Relaxed structures from a DFT study of Ag on Si's site in Si3N4 (P31c)

They can include metastable forms and reference structures, such as a clean host or a free molecule. Learned potentials proposed many of the starting structures, and made any amorphous part.

A periodic cell (AgN48Si35, charge -3), relaxed in r2SCAN:
84
Lattice="3.8763 -6.7139 5.6197 -7.7525 0 5.6197 -3.8763 -6.7139 -5.6197" pbc="T T T"
N -3.844 -6.743 -4.007
N -2.695 -8.864 -2.619
N -6.347 -6.71 -2.582
N -2.527 -4.633 -2.599
N -5.048 -9.309 -1.306
N -8.782 -6.395 -1.269
N -1.018 -6.378 -1.257
N -1.134 -2.652 -1.278
Si -3.574 -8.364 -1.176
N -3.906 -6.63 -1.245
Si -5.523 -6.091 -1.169
Si -2.546 -5.581 -1.166
N -5.713 -4.375 -1.131
Ag -1.887 -10.391 0.014
Si -6.158 -9.585 -0.006
Si -0.223 -7.315 0.001
Si -7.959 -7.247 -0.004
Si -5.25 -3.239 0.039
Si -2.301 -2.881 -0.005
N -6.318 -6.732 0.228
N -2.673 -4.562 0.225
N -2.878 -8.568 0.269
N -8.758 -7.043 1.539
N -1.055 -6.983 1.532
N -1.677 -2.309 1.524
N -5.606 -9.015 1.556
Si -10.299 -7.858 1.631
N -5.005 -4.03 1.561
Si -1.611 -0.552 1.637
Si 0.325 -11.734 1.675
Si -2.589 -7.781 1.658
Si -5.505 -7.276 1.661
N -3.913 -6.631 1.738
Si -3.559 -4.974 1.663
N -1.076 -10.956 1.918
N -3.864 -11.166 2.523
N -7.712 -4.482 2.48
N 0.013 -4.498 2.489
Si -4.095 -12.846 2.823
Si -5.218 -10.147 2.825
Si -7.979 -6.166 2.833
Si -0.214 -6.197 2.803
Si -6.164 -3.815 2.802
Si 1.608 -3.84 2.756
Si -9.069 -3.448 2.779
Si -1.318 -3.44 2.806
Si -2.288 -10.503 2.889
N -6.466 -11.336 3.014
N 1.334 -6.928 3.033
N -6.332 -6.683 3.049
N -2.619 -4.574 3.042
N -6.53 -2.134 3.02
N -2.67 -8.804 3.061
N 2.454 -4.687 3.881
Si 2.271 -6.242 4.344
N -5.537 -4.384 4.312
N -5.008 -9.353 4.356
N -1.028 -6.39 4.355
Si -6.47 -12.297 4.467
Si -3.575 -8.404 4.47
N -3.879 -6.694 4.494
Si -5.515 -6.12 4.478
Si -2.557 -5.573 4.465
Si -7.415 -1.735 4.453
N -7.667 -8.868 5.214
N -0.006 -8.945 5.314
N -3.845 -2.207 5.251
Si -6.252 -9.6 5.597
Si -0.21 -7.25 5.62
Si -5.183 -3.243 5.559
N 1.445 -6.761 5.804
N -2.663 -4.559 5.846
N -6.472 -2.125 5.816
N -6.517 -11.313 5.862
N -2.627 -8.772 5.863
N -6.336 -6.633 5.883
N -5.502 -9.052 7.116
N -5.012 -4.027 7.056
Si -5.53 -7.324 7.243
N -1.022 -6.994 7.157
Si -2.567 -7.792 7.28
N -3.9 -6.69 7.292
Si -3.595 -4.977 7.291
N -3.842 -6.789 10.077

A periodic cell (AgN48Si35, charge -1), relaxed in r2SCAN:
84
Lattice="3.8763 -6.7139 5.6197 -7.7525 0 5.6197 -3.8763 -6.7139 -5.6197" pbc="T T T"
N -3.849 -6.765 -3.973
N -2.661 -8.878 -2.593
N -6.364 -6.735 -2.551
N -2.627 -4.579 -2.59
N -5.009 -9.338 -1.269
N -1.034 -6.314 -1.274
N -1.157 -2.633 -1.272
Si -3.538 -8.394 -1.171
N -3.896 -6.679 -1.192
N -8.804 -6.374 -1.239
Si -5.527 -6.126 -1.15
Si -2.58 -5.559 -1.159
N -5.649 -4.395 -1.173
Si -6.163 -9.59 0.003
Si -7.973 -7.251 0.011
Si -0.223 -7.168 -0.013
Si -5.24 -3.256 0.04
Si -2.308 -2.876 0.015
Ag -1.145 -10.02 0.075
N -2.675 -8.635 0.242
N -6.33 -6.732 0.242
N -2.686 -4.561 0.234
N -8.775 -7.026 1.548
N -1.015 -6.999 1.537
N -1.683 -2.312 1.543
N -5.577 -9.015 1.552
N -5.027 -4.062 1.563
Si 0.282 -11.777 1.7
Si -10.296 -7.873 1.65
Si -2.552 -7.795 1.669
Si -5.505 -7.279 1.663
N -3.887 -6.676 1.701
Si -3.566 -4.986 1.669
Si -1.63 -0.562 1.661
N -1.258 -11.128 1.793
N -3.906 -11.185 2.534
N -7.755 -4.46 2.471
N 0 -4.496 2.473
Si -4.11 -12.87 2.841
Si -5.243 -10.152 2.819
Si -0.209 -6.179 2.825
Si -7.976 -6.145 2.814
Si 1.59 -3.857 2.772
Si -6.188 -3.812 2.805
Si -9.109 -3.429 2.799
Si -1.326 -3.442 2.815
Si -2.345 -10.55 2.895
N -6.524 -11.303 3.039
N -2.642 -8.835 3.049
N 1.362 -6.859 3.039
N -6.328 -6.658 3.038
N -2.624 -4.583 3.047
N -6.55 -2.13 3.032
N 2.279 -4.607 4.078
N -4.979 -9.349 4.346
N -5.553 -4.379 4.321
N -1.026 -6.399 4.361
Si 2.24 -6.218 4.4
Si -6.489 -12.295 4.461
Si -3.537 -8.397 4.463
N -3.871 -6.698 4.477
Si -5.496 -6.105 4.457
Si -2.549 -5.575 4.469
Si -7.431 -1.722 4.467
N -7.563 -8.711 5.001
N -0.01 -8.947 5.327
N -3.856 -2.215 5.283
Si -6.162 -9.556 5.581
Si -0.219 -7.256 5.639
Si -5.2 -3.256 5.586
N -6.641 -11.233 5.846
N 1.43 -6.76 5.837
N -6.486 -2.127 5.832
N -2.63 -8.796 5.863
N -6.32 -6.642 5.865
N -2.658 -4.564 5.852
N -5.563 -9.024 7.125
N -5.029 -4.068 7.089
N -1.035 -7.003 7.173
Si -2.569 -7.81 7.283
Si -5.521 -7.291 7.26
N -3.891 -6.695 7.288
Si -3.585 -4.988 7.274
N -3.868 -6.76 10.092

A periodic cell (AgN48Si35, charge -1, atomic moments summing to 1.6 μB), relaxed in r2SCAN:
84
Lattice="3.8763 -6.7139 5.6197 -7.7525 0 5.6197 -3.8763 -6.7139 -5.6197" pbc="T T T"
N -3.849 -6.757 -3.989
N -2.681 -8.885 -2.599
N -6.352 -6.716 -2.575
N -2.593 -4.601 -2.591
N -5.033 -9.335 -1.287
N -8.789 -6.395 -1.264
N -1.03 -6.364 -1.263
N -1.146 -2.639 -1.268
Si -3.581 -8.371 -1.183
N -3.911 -6.656 -1.224
Si -5.532 -6.108 -1.165
Si -2.571 -5.573 -1.161
N -5.651 -4.38 -1.205
Ag -1.35 -10.066 -0.111
Si -6.167 -9.595 -0.001
Si -7.97 -7.255 0.004
Si -0.217 -7.178 0.031
Si -5.242 -3.252 0.021
Si -2.308 -2.885 0.006
N -2.761 -8.582 0.233
N -6.332 -6.725 0.231
N -2.681 -4.569 0.23
N -5.586 -9.017 1.546
N -8.771 -7.039 1.546
N -1.049 -6.98 1.544
N -5.029 -4.056 1.545
N -1.688 -2.316 1.536
Si -10.298 -7.871 1.643
Si 0.325 -11.764 1.671
Si -2.583 -7.777 1.657
Si -5.516 -7.28 1.658
N -3.914 -6.657 1.71
Si -3.573 -4.983 1.662
Si -1.622 -0.572 1.653
N -1.155 -10.999 1.769
N -0.027 -4.508 2.449
N -3.89 -11.184 2.501
N -7.736 -4.482 2.489
Si 1.547 -3.864 2.733
Si -4.103 -12.869 2.821
Si -5.235 -10.155 2.811
Si -7.977 -6.164 2.824
Si -0.221 -6.192 2.823
Si -6.176 -3.817 2.801
Si -9.082 -3.445 2.808
Si -1.346 -3.448 2.807
Si -2.324 -10.527 2.852
N -6.519 -11.309 3.037
N -2.663 -8.824 3.032
N 1.346 -6.9 3.024
N -2.639 -4.583 3.047
N -6.542 -2.138 3.025
N -6.338 -6.695 3.053
N 2.206 -4.676 4.044
N -4.996 -9.354 4.341
N -5.54 -4.386 4.313
N -1.027 -6.394 4.361
Si 2.235 -6.288 4.385
Si -6.464 -12.309 4.46
Si -3.551 -8.404 4.455
N -3.875 -6.705 4.48
Si -5.5 -6.114 4.46
Si -2.559 -5.579 4.466
Si -7.419 -1.733 4.461
N -7.566 -8.768 5.242
N -0.007 -8.949 5.312
N -3.856 -2.22 5.281
Si -6.135 -9.611 5.622
Si -0.223 -7.261 5.632
Si -5.194 -3.263 5.581
N 1.431 -6.767 5.834
N -6.482 -2.136 5.83
N -6.543 -11.29 5.851
N -2.628 -8.795 5.85
N -6.32 -6.618 5.88
N -2.664 -4.569 5.85
N -5.494 -9.044 7.133
N -5.029 -4.07 7.094
Si -5.515 -7.31 7.247
N -1.033 -7.009 7.163
Si -2.568 -7.816 7.275
N -3.89 -6.7 7.289
Si -3.581 -4.996 7.273
N -3.861 -6.769 10.082

A periodic cell (AgN48Si35, charge +1), relaxed in r2SCAN:
84
Lattice="3.8763 -6.7139 5.6197 -7.7525 0 5.6197 -3.8763 -6.7139 -5.6197" pbc="T T T"
N -3.864 -6.759 -3.978
N -2.654 -8.882 -2.605
N -6.357 -6.729 -2.564
N -2.613 -4.593 -2.607
N -5.014 -9.354 -1.278
N -8.8 -6.381 -1.251
N -1.026 -6.34 -1.28
N -1.16 -2.624 -1.265
Si -3.555 -8.405 -1.2
N -3.892 -6.695 -1.206
Si -5.527 -6.141 -1.16
Si -2.577 -5.575 -1.17
N -5.62 -4.404 -1.235
Ag -1.11 -10.041 -0.152
Si -6.169 -9.599 -0.004
Si -7.974 -7.258 0.008
Si -0.221 -7.066 0.04
Si -5.234 -3.269 0.016
Si -2.313 -2.889 0.011
N -2.607 -8.657 0.18
N -6.333 -6.729 0.235
N -2.684 -4.578 0.218
N -5.567 -9.028 1.537
N -8.785 -7.013 1.539
N -5.033 -4.085 1.538
N -1.7 -2.33 1.544
Si -10.295 -7.865 1.637
N -1.033 -6.978 1.554
Si -3.57 -5.008 1.65
Si 0.304 -11.778 1.681
N -1.189 -10.997 1.728
Si -2.543 -7.815 1.652
Si -5.508 -7.296 1.651
N -3.882 -6.71 1.659
Si -1.639 -0.601 1.671
N -0.042 -4.502 2.433
N -3.909 -11.203 2.506
N -7.744 -4.471 2.481
Si 1.518 -3.853 2.73
Si -4.109 -12.891 2.827
Si -5.245 -10.161 2.801
Si -7.965 -6.153 2.804
Si -0.234 -6.171 2.844
Si -6.175 -3.813 2.801
Si -1.369 -3.455 2.81
Si -9.081 -3.434 2.823
Si -2.358 -10.552 2.852
N -6.548 -11.29 3.039
N -2.656 -8.849 3.019
N 1.376 -6.81 3.028
N -6.329 -6.696 3.042
N -2.647 -4.603 3.042
N -6.553 -2.135 3.027
N 2.007 -4.627 4.192
N -4.993 -9.352 4.335
N -5.545 -4.384 4.319
Si -6.47 -12.308 4.435
Si -3.533 -8.403 4.443
N -1.028 -6.399 4.37
Si 2.213 -6.28 4.447
Si -5.487 -6.105 4.441
N -3.873 -6.713 4.465
Si -2.56 -5.584 4.467
Si -7.428 -1.724 4.462
N -0.01 -8.959 5.306
N -7.53 -8.681 5.282
N -3.863 -2.224 5.299
Si -6.078 -9.578 5.629
Si -0.237 -7.277 5.644
Si -5.206 -3.267 5.595
N -6.666 -11.223 5.803
N -2.629 -8.814 5.841
N -2.671 -4.569 5.846
N -6.491 -2.129 5.832
N 1.415 -6.785 5.862
N -6.307 -6.607 5.877
N -5.512 -9.021 7.149
N -5.043 -4.094 7.121
N -1.039 -7.023 7.171
Si -2.567 -7.831 7.27
Si -5.496 -7.281 7.257
N -3.878 -6.703 7.283
Si -3.576 -5.002 7.259
N -3.88 -6.742 10.089

A periodic cell (AgN48Si35, charge +1, atomic moments summing to 1.6 μB), relaxed in r2SCAN:
84
Lattice="3.8763 -6.7139 5.6197 -7.7525 0 5.6197 -3.8763 -6.7139 -5.6197" pbc="T T T"
N -3.869 -6.747 -3.975
N -2.664 -8.879 -2.616
N -6.345 -6.702 -2.57
N -2.595 -4.603 -2.596
N -5.018 -9.354 -1.281
N -1.024 -6.346 -1.275
N -1.158 -2.628 -1.268
Si -3.557 -8.418 -1.206
N -3.881 -6.705 -1.189
N -8.802 -6.366 -1.245
Si -2.567 -5.579 -1.159
N -5.625 -4.405 -1.201
Si -5.518 -6.14 -1.148
Ag -1.134 -10.077 -0.067
Si -6.172 -9.598 -0.005
Si -7.977 -7.254 0.009
Si -0.224 -7.109 0.027
Si -5.23 -3.262 0.031
Si -2.313 -2.889 0.008
N -2.636 -8.717 0.203
N -6.332 -6.737 0.235
N -2.683 -4.575 0.222
N -5.571 -9.027 1.537
N -8.787 -7.008 1.539
N -1.033 -7.006 1.544
N -5.027 -4.082 1.547
N -1.7 -2.32 1.54
Si -10.299 -7.857 1.633
Si 0.314 -11.778 1.708
Si -2.551 -7.825 1.663
Si -5.51 -7.297 1.653
N -3.881 -6.715 1.661
Si -3.568 -5.01 1.652
Si -1.64 -0.589 1.659
N -1.171 -10.96 1.793
N -0.041 -4.505 2.428
N -3.904 -11.191 2.512
N -7.74 -4.471 2.477
Si 1.522 -3.847 2.698
Si -4.108 -12.876 2.83
Si -5.248 -10.157 2.803
Si -7.967 -6.152 2.807
Si -0.24 -6.176 2.832
Si -6.175 -3.815 2.801
Si -1.365 -3.454 2.804
Si -9.077 -3.437 2.82
Si -2.367 -10.539 2.903
N -6.546 -11.293 3.033
N -2.655 -8.84 3.042
N 1.364 -6.823 3.024
N -6.329 -6.695 3.04
N -2.644 -4.604 3.039
N -6.55 -2.135 3.029
N 2.11 -4.615 4.096
N -4.987 -9.36 4.342
N -5.554 -4.385 4.319
Si -6.484 -12.308 4.429
N -1.03 -6.399 4.365
Si 2.224 -6.268 4.42
Si -5.492 -6.106 4.439
Si -3.538 -8.397 4.462
N -3.876 -6.708 4.467
Si -2.559 -5.582 4.465
Si -7.43 -1.726 4.461
N -7.533 -8.705 5.19
N -0.007 -8.95 5.313
N -3.863 -2.218 5.285
Si -6.096 -9.568 5.621
Si -0.232 -7.265 5.642
Si -5.205 -3.259 5.581
N -6.722 -11.213 5.801
N 1.418 -6.753 5.85
N -2.667 -4.569 5.843
N -6.492 -2.123 5.83
N -2.627 -8.808 5.854
N -6.313 -6.644 5.864
N -5.524 -9.03 7.148
N -5.043 -4.091 7.091
N -1.034 -7.013 7.175
Si -2.564 -7.823 7.278
Si -5.5 -7.292 7.258
N -3.883 -6.701 7.284
Si -3.582 -4.998 7.254
N -3.878 -6.75 10.083

A periodic cell (AgN48Si35, charge -2, atomic moments summing to 0.8 μB), relaxed in r2SCAN:
84
Lattice="3.8763 -6.7139 5.6197 -7.7525 0 5.6197 -3.8763 -6.7139 -5.6197" pbc="T T T"
N -3.846 -6.753 -3.995
N -2.693 -8.876 -2.614
N -6.353 -6.716 -2.574
N -2.56 -4.616 -2.589
N -5.028 -9.33 -1.289
N -8.787 -6.395 -1.263
N -1.029 -6.37 -1.263
N -1.143 -2.645 -1.274
Si -3.576 -8.357 -1.186
N -3.913 -6.639 -1.231
Si -5.533 -6.098 -1.163
Si -2.561 -5.573 -1.161
N -5.694 -4.378 -1.147
Ag -1.525 -10.137 -0.08
Si -6.161 -9.593 -0.002
Si -7.965 -7.254 -0.001
Si -0.237 -7.256 0.008
Si -5.248 -3.244 0.038
Si -2.305 -2.883 0.004
N -2.795 -8.552 0.242
N -6.326 -6.734 0.232
N -2.677 -4.565 0.232
N -8.765 -7.045 1.541
N -1.047 -6.993 1.542
N -1.683 -2.308 1.532
N -5.59 -9.018 1.55
Si -10.301 -7.865 1.633
N -5.016 -4.042 1.56
Si -1.618 -0.553 1.645
Si 0.31 -11.749 1.688
Si -2.586 -7.779 1.669
Si -5.512 -7.279 1.661
N -3.914 -6.646 1.727
Si -3.567 -4.978 1.666
N -1.129 -11.003 1.862
N -3.875 -11.173 2.517
N -7.728 -4.482 2.481
N -0.003 -4.505 2.47
Si 1.585 -3.853 2.731
Si -4.1 -12.855 2.826
Si -5.226 -10.153 2.821
Si -7.983 -6.165 2.825
Si -0.216 -6.197 2.814
Si -6.175 -3.819 2.801
Si -9.081 -3.449 2.794
Si -1.328 -3.443 2.806
Si -2.298 -10.523 2.884
N -6.494 -11.323 3.029
N 1.34 -6.914 3.03
N -6.339 -6.687 3.047
N -2.627 -4.579 3.046
N -6.539 -2.137 3.024
N -2.67 -8.818 3.051
N 2.364 -4.682 3.934
N -5.545 -4.39 4.313
N -5.006 -9.352 4.353
N -1.028 -6.392 4.359
Si 2.258 -6.259 4.361
Si -6.468 -12.305 4.469
Si -3.565 -8.405 4.467
N -3.88 -6.7 4.488
Si -5.513 -6.123 4.465
Si -2.559 -5.577 4.467
Si -7.42 -1.735 4.458
N -7.622 -8.825 5.172
N -0.007 -8.945 5.32
N -3.848 -2.216 5.259
Si -6.198 -9.616 5.607
Si -0.216 -7.253 5.629
Si -5.188 -3.253 5.562
N 1.436 -6.747 5.818
N -6.476 -2.132 5.82
N -6.54 -11.304 5.863
N -2.63 -8.781 5.861
N -6.336 -6.663 5.868
N -2.66 -4.566 5.85
N -5.517 -9.051 7.124
N -5.021 -4.051 7.06
Si -5.526 -7.323 7.247
N -1.03 -6.997 7.163
Si -2.569 -7.803 7.28
N -3.9 -6.696 7.291
Si -3.59 -4.987 7.284
N -3.851 -6.782 10.082

A periodic cell (AgN48Si35, atomic moments summing to 0.8 μB), relaxed in r2SCAN:
84
Lattice="3.8763 -6.7139 5.6197 -7.7525 0 5.6197 -3.8763 -6.7139 -5.6197" pbc="T T T"
N -3.861 -6.758 -3.968
N -2.66 -8.874 -2.606
N -2.614 -4.588 -2.591
N -6.36 -6.729 -2.545
N -5.01 -9.347 -1.272
N -1.022 -6.314 -1.274
N -1.162 -2.622 -1.269
Si -3.534 -8.415 -1.182
N -3.88 -6.699 -1.179
N -8.812 -6.36 -1.228
Si -2.569 -5.567 -1.155
N -5.637 -4.405 -1.176
Si -5.518 -6.138 -1.141
Ag -1.066 -10.05 0.039
Si -6.165 -9.589 0.002
Si -7.974 -7.249 0.018
Si -0.211 -7.143 -0.01
Si -5.234 -3.263 0.041
Si -2.312 -2.88 0.016
N -2.614 -8.712 0.21
N -6.328 -6.738 0.246
N -2.683 -4.567 0.231
N -5.568 -9.021 1.549
N -8.784 -7.005 1.546
N -1.008 -7.021 1.535
N -1.695 -2.315 1.547
Si -10.298 -7.858 1.644
N -5.023 -4.074 1.563
Si 0.276 -11.778 1.727
Si -2.536 -7.831 1.658
Si -5.499 -7.288 1.662
N -3.869 -6.709 1.669
Si -3.562 -5.004 1.661
Si -1.639 -0.58 1.674
N -1.239 -11.075 1.801
N -0.025 -4.497 2.438
N -3.91 -11.194 2.529
N -7.749 -4.454 2.472
Si 1.547 -3.842 2.739
Si -4.111 -12.875 2.845
Si -5.242 -10.154 2.815
Si -0.224 -6.173 2.822
Si -7.967 -6.138 2.811
Si -6.18 -3.808 2.808
Si -9.098 -3.426 2.81
Si -1.346 -3.447 2.811
Si -2.359 -10.558 2.908
N -6.541 -11.288 3.039
N -2.641 -8.846 3.045
N 1.38 -6.801 3.035
N -6.319 -6.66 3.035
N -2.63 -4.597 3.044
N -6.552 -2.125 3.035
N 2.134 -4.587 4.13
N -4.965 -9.362 4.349
N -5.553 -4.377 4.325
Si -6.496 -12.29 4.445
N -1.023 -6.397 4.361
Si 2.222 -6.228 4.44
Si -3.526 -8.397 4.46
N -3.867 -6.703 4.47
Si -5.487 -6.101 4.451
Si -2.55 -5.578 4.468
Si -7.435 -1.715 4.467
N -7.525 -8.682 5.009
N -0.01 -8.948 5.324
N -3.861 -2.214 5.295
Si -6.131 -9.525 5.587
Si -0.229 -7.261 5.646
Si -5.207 -3.255 5.591
N -6.745 -11.186 5.815
N -2.662 -4.562 5.848
N -6.489 -2.117 5.833
N -2.623 -8.799 5.862
N 1.42 -6.76 5.859
N -6.308 -6.635 5.867
N -5.56 -9.015 7.14
N -5.037 -4.079 7.102
N -1.034 -7.007 7.18
Si -2.565 -7.814 7.283
Si -5.506 -7.278 7.26
N -3.881 -6.694 7.288
Si -3.58 -4.989 7.262
N -3.882 -6.741 10.094

A periodic cell (AgN48Si35, atomic moments summing to 2.4 μB), relaxed in r2SCAN:
84
Lattice="3.8763 -6.7139 5.6197 -7.7525 0 5.6197 -3.8763 -6.7139 -5.6197" pbc="T T T"
N -3.863 -6.742 -3.98
N -2.686 -8.879 -2.613
N -6.339 -6.695 -2.578
N -2.58 -4.611 -2.583
N -5.04 -9.346 -1.296
N -8.789 -6.385 -1.261
N -1.023 -6.373 -1.268
N -1.153 -2.627 -1.268
Si -3.583 -8.404 -1.197
N -3.89 -6.686 -1.197
Si -5.521 -6.124 -1.152
Si -2.559 -5.585 -1.152
N -5.636 -4.393 -1.192
Ag -1.266 -10.124 -0.058
Si -6.173 -9.597 -0.005
Si -7.972 -7.254 0.005
Si -0.21 -7.175 0.019
Si -5.234 -3.252 0.032
Si -2.312 -2.888 0.003
N -2.751 -8.688 0.231
N -6.331 -6.734 0.233
N -2.681 -4.574 0.228
N -5.582 -9.023 1.541
N -8.779 -7.022 1.542
N -1.041 -7.019 1.534
N -5.025 -4.065 1.55
N -1.701 -2.312 1.533
Si -10.302 -7.856 1.637
Si 0.344 -11.767 1.694
Si -2.575 -7.815 1.659
Si -5.512 -7.29 1.657
N -3.895 -6.689 1.681
Si -3.573 -5 1.657
Si -1.631 -0.579 1.653
N -1.114 -10.912 1.818
N -0.049 -4.505 2.409
N -3.887 -11.183 2.502
N -7.735 -4.476 2.487
Si 1.516 -3.848 2.694
Si -4.099 -12.869 2.822
Si -5.237 -10.154 2.807
Si -7.971 -6.159 2.817
Si -0.236 -6.183 2.811
Si -6.174 -3.812 2.804
Si -1.366 -3.451 2.795
Si -9.076 -3.441 2.817
Si -2.343 -10.524 2.896
N -6.527 -11.301 3.037
N -2.661 -8.829 3.049
N 1.36 -6.841 3.018
N -6.332 -6.694 3.045
N -2.647 -4.595 3.042
N -6.546 -2.131 3.029
N 2.123 -4.625 4.059
N -4.986 -9.361 4.344
N -5.549 -4.384 4.318
Si -6.463 -12.309 4.449
N -1.027 -6.391 4.354
Si 2.226 -6.261 4.401
Si -3.548 -8.397 4.465
N -3.877 -6.704 4.475
Si -5.498 -6.11 4.452
Si -2.56 -5.58 4.464
Si -7.428 -1.72 4.46
N -7.546 -8.77 5.202
N -0.006 -8.945 5.31
N -3.861 -2.218 5.282
Si -6.111 -9.604 5.623
Si -0.227 -7.258 5.631
Si -5.202 -3.257 5.579
N -6.597 -11.274 5.839
N 1.425 -6.748 5.841
N -2.664 -4.568 5.847
N -6.489 -2.122 5.829
N -2.626 -8.798 5.856
N -6.316 -6.64 5.869
N -5.512 -9.038 7.144
N -5.038 -4.078 7.09
Si -5.503 -7.301 7.249
N -1.029 -7.006 7.166
Si -2.563 -7.814 7.278
N -3.884 -6.697 7.287
Si -3.58 -4.992 7.264
N -3.873 -6.748 10.08

A periodic cell (AgN48Si35, charge -3), relaxed in r2SCAN:
84
Lattice="3.8763 -6.7139 5.6197 -7.7525 0 5.6197 -3.8763 -6.7139 -5.6197" pbc="T T T"
N -3.874 -6.729 -3.98
N -2.632 -8.838 -2.614
N -6.325 -6.706 -2.595
N -2.613 -4.642 -2.586
N -5.158 -9.242 -1.35
N -1.49 -11.152 -1.334
N -8.797 -6.416 -1.3
N -1.032 -6.403 -1.265
N -1.172 -2.62 -1.286
Si -3.574 -8.507 -1.171
N -3.86 -6.783 -1.157
N -5.502 -4.497 -1.22
Si -5.486 -6.205 -1.132
Si -2.571 -5.631 -1.119
Si -5.276 -3.207 -0.066
Si -1.382 -10.027 0.015
Si -6.211 -9.592 -0.03
N -2.854 -9.313 0.049
Si -8.027 -7.291 -0.026
Si -0.163 -7.231 0.022
Si -2.339 -2.885 -0.022
N -6.416 -6.785 0.182
N -2.695 -4.551 0.208
N -5.639 -9.029 1.524
N -8.817 -7.006 1.507
N -0.726 -6.826 1.494
N -5.018 -3.865 1.541
N -1.687 -2.309 1.495
Si 0.324 -11.74 1.645
N -1.14 -10.859 1.555
Si -10.323 -7.852 1.635
Ag -2.613 -7.789 1.579
Si -5.601 -7.272 1.637
Si -3.644 -4.925 1.638
Si -1.63 -0.576 1.639
N -4.224 -6.427 1.672
N -3.853 -11.177 2.529
N -7.752 -4.473 2.489
N 0.045 -4.402 2.61
Si -4.077 -12.858 2.811
Si -5.21 -10.134 2.797
Si -8.017 -6.167 2.822
Si -0.139 -6.114 2.816
Si -6.181 -3.786 2.786
Si 1.633 -3.806 2.848
Si -9.115 -3.454 2.807
Si -1.364 -3.423 2.8
Si -2.251 -10.549 2.88
N -6.48 -11.319 3.004
N 1.5 -6.669 3.04
N -2.634 -4.568 3.003
N -6.438 -6.773 3.057
N -6.55 -2.116 3.07
N -2.442 -8.999 3.394
N -5.062 -9.314 4.335
N -5.574 -4.427 4.305
Si -6.432 -12.293 4.442
N -3.84 -6.73 4.43
N -0.979 -6.345 4.35
Si -5.471 -6.178 4.372
Si 2.307 -6.131 4.447
Si -2.544 -5.6 4.392
Si -3.534 -8.444 4.485
Si -7.45 -1.715 4.47
N -7.789 -8.946 5.332
N -0.008 -8.905 5.266
N -3.933 -2.261 5.286
Si -6.212 -9.579 5.614
Si -0.207 -7.227 5.603
Si -5.254 -3.315 5.602
N -6.523 -11.291 5.837
N -6.219 -6.79 5.767
N 1.445 -6.715 5.829
N -2.678 -4.579 5.797
N -6.532 -2.155 5.845
N -2.699 -8.827 5.941
N -5.027 -4.104 7.137
N -5.579 -9.033 7.163
Si -5.493 -7.288 7.248
N -1.007 -7.009 7.154
Si -3.544 -5.008 7.238
Si -2.544 -7.823 7.302
N -3.853 -6.702 7.288
N -3.837 -6.735 10.108

A periodic cell (AgN48Si35, charge -1), relaxed in r2SCAN:
84
Lattice="3.8763 -6.7139 5.6197 -7.7525 0 5.6197 -3.8763 -6.7139 -5.6197" pbc="T T T"
N -3.883 -6.726 -3.97
N -2.617 -8.801 -2.579
N -6.329 -6.729 -2.588
N -2.631 -4.605 -2.584
N -1.589 -11.12 -1.282
N -5.065 -9.271 -1.287
N -8.795 -6.447 -1.284
N -1.028 -6.409 -1.327
N -5.583 -4.442 -1.264
N -1.156 -2.621 -1.273
Si -5.498 -6.173 -1.151
Si -2.554 -5.602 -1.15
Si -3.538 -8.422 -1.132
N -3.864 -6.721 -1.148
Si -0.161 -7.214 -0.066
Si -1.377 -9.993 0.031
Si -6.168 -9.601 0.008
Si -7.978 -7.285 -0.007
Si -5.245 -3.275 -0.022
Si -2.317 -2.895 -0.016
N -2.697 -8.997 0.184
N -6.35 -6.754 0.215
N -2.685 -4.562 0.207
N -0.818 -6.611 1.354
N -5.581 -9.034 1.543
N -8.792 -7.001 1.503
N -5.026 -4.002 1.536
N -1.705 -2.31 1.515
N -1.172 -10.835 1.565
Si -10.307 -7.832 1.641
Si -5.504 -7.296 1.647
Si -3.58 -4.974 1.648
Si -1.634 -0.584 1.634
Si 0.302 -11.742 1.665
N -4.004 -6.571 1.711
Ag -2.231 -7.789 1.989
N -3.919 -11.314 2.457
N -7.748 -4.466 2.483
N 0.062 -4.359 2.599
Si -4.114 -12.963 2.806
Si -2.372 -10.662 2.809
Si -5.144 -10.133 2.825
Si -7.98 -6.158 2.781
Si -0.131 -6.036 2.783
Si -6.179 -3.808 2.803
Si 1.649 -3.761 2.849
Si -9.106 -3.446 2.82
Si -1.349 -3.396 2.827
N -6.481 -11.31 3.031
N -6.367 -6.717 3.03
N 1.47 -6.65 3.013
N -2.611 -4.568 3.025
N -6.549 -2.13 3.04
N -3.034 -9.117 3.116
N -1.018 -6.435 4.269
N -5.552 -4.401 4.326
Si -6.43 -12.295 4.45
N -5.133 -9.359 4.41
Si -5.478 -6.137 4.4
Si 2.283 -6.125 4.449
Si -2.555 -5.597 4.42
Si -3.674 -8.458 4.533
N -3.858 -6.734 4.462
Si -7.436 -1.706 4.462
N -0.011 -8.958 5.243
N -3.876 -2.254 5.301
N -7.784 -8.931 5.389
Si -0.213 -7.279 5.578
Si -5.221 -3.284 5.621
Si -6.24 -9.613 5.674
N -2.656 -8.846 5.85
N -6.25 -6.757 5.786
N 1.423 -6.735 5.818
N -2.64 -4.592 5.82
N -6.509 -2.132 5.844
N -6.563 -11.305 5.861
N -1.012 -7.089 7.124
N -5.58 -9.022 7.184
Si -5.485 -7.282 7.246
N -5.005 -4.088 7.156
Si -2.558 -7.854 7.263
N -3.851 -6.713 7.27
Si -3.521 -5.007 7.266
N -3.857 -6.723 10.088
